Relaxed structures: CdSnO2

In CdSnO2, every Sn atom was replaced by Zn or Ge. Each began in the structure of CdSnO2, and the atoms and the lattice relaxed within its symmetry.

CdSnO2 (P4mm), unstable to distortion according to a learned potential, relaxed in r2SCAN+rVV10 (VASP):
{"group": "P4mm", "cell": {"a": 3.884, "c": 4.41}, "sites": [["Cd", "1b", 0.5, 0.5, 0.7574], ["O", "2c", 0, 0.5, 0.0079], ["Sn", "1a", 0, 0, 0.2268]]}

CdZnO2 (P4/mmm), unstable to distortion according to a learned potential, relaxed in r2SCAN+rVV10 (VASP):
{"group": "P4/mmm", "cell": {"a": 3.942, "c": 3.073}, "sites": [["Cd", "1d", 0.5, 0.5, 0.5], ["O", "2f", 0, 0.5, 0], ["Zn", "1a", 0, 0, 0]]}

CdGeO2 (P4mm), unstable to distortion according to a learned potential, relaxed in rev-vdW-DF2 (VASP):
{"group": "P4mm", "cell": {"a": 3.812, "c": 3.958}, "sites": [["Cd", "1b", 0.5, 0.5, 0.7225], ["Ge", "1a", 0, 0, 0.2307], ["O", "2c", 0, 0.5, 0.0234]]}

CdZnO2 (P4mm), held on the lattice of CdSnO2, relaxed in r2SCAN+rVV10 (VASP):
{"group": "P4mm", "cell": {"a": 3.884, "c": 4.411}, "sites": [["Cd", "1b", 0.5, 0.5, 0.8029], ["O", "2c", 0, 0.5, 0.0424], ["Zn", "1a", 0, 0, 0.1124]]}
